Relaxed structures: Si3CGe2

In Si3CGe2, one C atom in 6 (site 1 of 2) was replaced by B or N. All runs used one cell of 36 atoms, in which the atoms and the lattice relaxed.

B substituting for C (site 1 of 2) in Si3CGe2 (Cm), 1 in 6, relaxed in r2SCAN:
36
Lattice="2.3897 0 -8.3568 -6.861 -5.3503 -0.0282 -6.861 5.3503 -0.0282" pbc="T T T"
Ge -0.827 -1.8 -7.897
Ge -7.688 0.017 -7.926
Ge -0.818 1.783 -7.893
C -3.936 -3.567 -7.585
C -3.907 -0.002 -7.634
C -3.907 3.569 -7.634
Si -4.055 -1.788 -6.578
Si -10.916 0.005 -6.606
Si -4.044 1.783 -6.595
Si -7.362 -3.567 -5.585
Si -7.379 -0.011 -5.62
Si -7.379 3.578 -5.62
Ge -5.968 -1.761 -5.16
Ge -5.972 1.783 -5.172
Ge 0.893 -0.022 -5.132
Ge -2.649 -1.785 -4.655
Ge -9.51 0.002 -4.684
Ge -2.664 1.783 -4.643
Si -9.864 -1.776 -3.171
Si -9.805 1.783 -3.186
Si -3.003 -0.007 -3.143
Si -5.578 -1.733 -2.817
Si -12.439 -0.051 -2.845
Si -5.545 1.783 -2.81
B -4.73 -3.567 -2.225
C -4.713 0.034 -2.223
C -4.713 3.533 -2.223
Ge -7.808 -1.767 -1.929
Ge -0.947 -0.017 -1.901
Ge -7.763 1.783 -1.942
Si -7.826 -3.567 -0.436
Si -7.84 0.013 -0.429
Si -7.84 3.554 -0.429
Si -4.601 -0.002 -0.293
Si -4.601 3.568 -0.293
Si -4.637 -3.567 -0.243

B substituting for C (site 1 of 2) in Si3CGe2 (Cm), 1 in 6, relaxed in PBEsol:
36
Lattice="2.3876 0 -8.3411 -6.8531 -5.3241 -0.0276 -6.8531 5.3241 -0.0276" pbc="T T T"
Ge -0.825 -1.794 -7.869
Ge -7.678 0.019 -7.897
Ge -0.811 1.775 -7.862
C -3.931 -3.549 -7.574
C -3.898 -0.001 -7.624
C -3.898 3.551 -7.624
Si -4.042 -1.776 -6.595
Si -10.895 0.001 -6.623
Si -4.029 1.775 -6.612
Si -7.375 -0.012 -5.587
Si -7.375 3.561 -5.587
Si -7.351 -3.549 -5.548
Ge -5.936 -1.749 -5.152
Ge -5.943 1.775 -5.167
Ge 0.918 -0.026 -5.124
Ge -9.521 0.004 -4.677
Ge -2.668 -1.778 -4.65
Ge -2.679 1.775 -4.638
Si -9.868 -1.767 -3.154
Si -9.814 1.775 -3.164
Si -3.015 -0.008 -3.127
Si -5.555 -1.718 -2.807
Si -12.408 -0.056 -2.835
Si -5.523 1.775 -2.805
B -4.74 -3.549 -2.213
C -4.716 0.035 -2.21
C -4.716 3.514 -2.21
Ge -7.753 1.775 -1.961
Ge -7.796 -1.756 -1.944
Ge -0.943 -0.019 -1.917
Si -7.816 -3.549 -0.437
Si -7.831 0.015 -0.426
Si -7.831 3.534 -0.426
Si -4.598 -0.001 -0.288
Si -4.598 3.55 -0.288
Si -4.639 -3.549 -0.239

N substituting for C (site 1 of 2) in Si3CGe2 (Cm), 1 in 6, relaxed in r2SCAN:
36
Lattice="2.3622 0.0019 -8.1941 -6.7515 -5.4862 -0.0177 -6.8111 5.5598 -0.0373" pbc="T T T"
Ge -0.921 -1.82 -7.868
Ge -7.626 0.063 -7.73
Ge -0.801 1.9 -7.713
C -3.837 -3.672 -7.515
C -3.862 0.091 -7.46
C -3.904 3.709 -7.487
Si -3.989 -1.778 -6.48
Si -10.813 0.044 -6.53
Si -4.029 1.905 -6.474
Si -7.418 3.709 -5.528
Si -7.196 -3.613 -5.399
Si -7.284 0.059 -5.431
Ge -5.965 1.938 -5.088
Ge -5.88 -1.74 -5.03
Ge 0.835 -0.048 -5.04
Ge -9.45 0.035 -4.586
Ge -2.63 1.886 -4.561
Ge -2.743 -1.859 -4.437
Si -9.733 -1.794 -3.114
Si -2.969 0.087 -3.101
Si -9.866 1.772 -3.08
Si -5.462 -1.354 -2.707
Si -12.222 -0.132 -2.742
Si -5.532 1.983 -2.745
C -4.666 0.323 -2.178
C -4.69 3.652 -2.173
N -11.279 1.253 -2.106
Ge -7.667 -1.73 -1.869
Ge -7.771 1.889 -1.866
Ge -0.907 0.004 -1.84
Si -7.701 -3.612 -0.477
Si -7.761 0.069 -0.398
Si -7.802 3.73 -0.443
Si -4.533 -3.75 -0.339
Si -4.541 0.116 -0.263
Si -4.555 3.7 -0.247

N substituting for C (site 1 of 2) in Si3CGe2 (Cm), 1 in 6, relaxed in PBEsol:
36
Lattice="2.3609 -0.0015 -8.1613 -6.7463 -5.4765 -0.0194 -6.7916 5.5324 -0.0304" pbc="T T T"
Ge -0.919 -1.821 -7.829
Ge -7.606 0.049 -7.672
Ge -0.785 1.894 -7.646
C -3.833 -3.666 -7.485
C -3.888 3.686 -7.457
C -3.849 0.086 -7.433
Si -3.971 -1.782 -6.505
Si -10.78 0.032 -6.545
Si -4.007 1.89 -6.486
Si -7.407 3.678 -5.483
Si -7.267 0.036 -5.362
Si -7.175 -3.608 -5.332
Ge -5.928 1.917 -5.076
Ge -5.825 -1.749 -4.991
Ge 0.854 -0.063 -5.041
Ge -9.461 0.03 -4.566
Ge -2.64 1.882 -4.55
Ge -2.766 -1.847 -4.426
Si -9.729 -1.8 -3.089
Si -2.976 0.092 -3.078
Si -9.879 1.771 -3.057
Si -12.201 -0.17 -2.738
Si -5.512 1.961 -2.733
Si -5.378 -1.405 -2.649
C -4.656 0.32 -2.154
C -4.682 3.619 -2.151
N -11.285 1.226 -2.092
Ge -7.638 -1.737 -1.892
Ge -7.766 1.87 -1.881
Ge -0.91 0.001 -1.849
Si -7.699 -3.603 -0.473
Si -7.749 0.052 -0.394
Si -7.785 3.702 -0.432
Si -4.549 -3.735 -0.345
Si -4.536 0.123 -0.252
Si -4.551 3.683 -0.24
